Ca3NiTa2O9 (P-3m1)

The starting structure is that of Ba3MgTa2O9 (P-3m1), with Mg replaced by Ni, and Ba replaced by Ca.

VASP relaxed the atoms and the lattice in PBE+U, with PBE PAW potentials (O, Ca_pv, Ni_pv, Ta_pv), a 520 eV cutoff, Gaussian smearing of 0.05 eV, U = 6.2 eV on Ni d and 5×5×3 k-points along the computed cell's own vectors. r2SCAN was run once at that geometry, with no U, from the same starting spins. The spins are collinear and spin–orbit coupling is left out, so no moment has an orbital part. An atom's moment is the part within a sphere round it, so the atoms' moments needn't add up to the cell's. In a test, such moments on V to Ni lay typically 0.2 to 0.4 μB from measured ordered moments.

Computing times, on virtual CPUs of a shared server
Method | k-points | Work | Runs | Total CPU time
PBE+U (VASP) | 5×5×3 | 1 cell of 15 atoms, relaxed | 2 | 9.6 min
r2SCAN (VASP) | 5×5×3 | 1 cell of 15 atoms, fixed geometry | 1 | 18 min
A total includes any relaxation, mostly from another method's geometry, and further runs for band edges, spin states, other properties or references, whose cells and meshes can differ.

A machine-learned potential finds that the relaxed structure, once disturbed, distorts and gains about 74 meV per atom or more. The PBE+U formation energy is against the pure elements, each relaxed by the same method but with no U on Ni. It includes the fitted corrections of Wang et al. (2021) that the Materials Project uses: −0.687 eV for each O and −2.541 eV for each Ni. In a test on known compounds, such values lay typically 0.05 eV per atom from measured enthalpies, and over 0.18 in one case of ten. It doesn't show whether the crystal is stable against other compounds.

The crystal is trigonal, P-3m1 (No. 164), with a = 5.616 Å, c = 6.930 Å. These and the sites are of the conventional cell, and the computed one has 15 atoms.

Element | Site | Position | Spin moment in PBE+U (μB) | Spin moment in r2SCAN (μB)
O | 6i | 0.1683, 0.3365, 0.3305 | 0.03 | 0.04
O | 3e | 0, 1/2, 0 | 0.00 | 0.00
Ca | 2d | 2/3, 1/3, 0.3519 | 0.00 | 0.00
Ca | 1a | 0, 0, 0 | 0.00 | 0.00
Ni | 1b | 0, 0, 1/2 | 1.79 | 1.69
Ta | 2d | 1/3, 2/3, 0.1778 | 0.02 | 0.03

Property | Method and value
Net spin moment of the 15-atom cell | PBE+U gives 2.00 μB, r2SCAN gives 2.00 μB
Formation energy | PBE+U gives −3.102 eV/atom
Volume | PBE+U gives 12.62 Å³ per atom

In PBE+U the state given has parallel spins, and a gap at the computed k-points. Its spins started with sizes of 3 μB on Ni. The crystal was relaxed from a start with parallel spins. No other order was tried, so the true one is left open. The relaxation kept the symmetry of the atoms and their starting spins. Any distortions of under 0.02 Å were then averaged out.